Crystal record: LaRuIn4 (Pmma)

The starting structure is a calculated one from the Alexandria database (agm005884015).

r2SCAN: meta-GGA DFT (our DFT code), gave the structure
HSE06: hybrid DFT (our DFT code), at the r2SCAN geometry
PBEsol: plane-wave DFT (our DFT code), relaxed for itself
PET-OMat-S: machine-learned potential, relaxed for itself

Computing times, on virtual CPUs of a shared AMD EPYC server
Method | k-points | One run
r2SCAN (our DFT code) | 4×8×5 | 2.1 min on 2 CPUs
r2SCAN (VASP) | 4×8×5 | not given
PBEsol (our DFT code) | 4×8×5 | 64 s on 1 CPU
r2SCAN+SOC (our DFT code) | 4×8×5 | 75 s on 4 CPUs
HSE06 (our DFT code) | 4×8×5 | 54 s on 8 CPUs
PET-OMat-S | n/a | under 1 s on 1 CPU
One run is the wall time to compute the 12-atom cell from scratch, at fixed geometry with those k-points, plus any analysis of its bands, orbitals and charges, which differs between methods.

HSE06 tends to make a metal's bands too wide and its moments too large, so a GGA is often nearer to measurement. The density of states is a broadened average over interpolated bands, and can be 20% or more from the value at the Fermi level itself.

Property | r2SCAN | HSE06 | PBEsol | PET-OMat-S
Formation energy (eV/atom) | −0.460 | n/a | −0.369 | −0.340
Volume per atom (Å³) | 23.57 | n/a | 22.89 | 24.08
Bulk modulus (GPa) | n/a | n/a | 82 | 70
Density of states within 0.4 eV of E_F (states/eV per atom) | 0.44 | 0.36 | 0.47 | n/a
Shear modulus (GPa) | n/a | n/a | 40 | 33
Debye temperature from elasticity (K) | n/a | n/a | 254 | 234
Highest phonon at Γ (cm⁻¹) | n/a | n/a | 253 | 244

It has no band gap in r2SCAN, and the states at the Fermi level are mainly In p and Ru d. It has none in HSE06 either.

At 0 K, PBEsol finds no imaginary vibration at the zone centre.

data_LaRuIn4
_symmetry_space_group_name_H-M 'Pmma'
_symmetry_Int_Tables_number 51
_cell_length_a 8.515
_cell_length_b 4.448
_cell_length_c 7.469
_cell_angle_alpha 90
_cell_angle_beta 90
_cell_angle_gamma 90
loop_
_atom_site_label
_atom_site_fract_x
_atom_site_fract_y
_atom_site_fract_z
Ru1 0.75 0 0.2026
In1 0 0 0
In2 0.25 0.5 0.0527
In3 0.0649 0.5 0.6879
La1 0.25 0 0.3907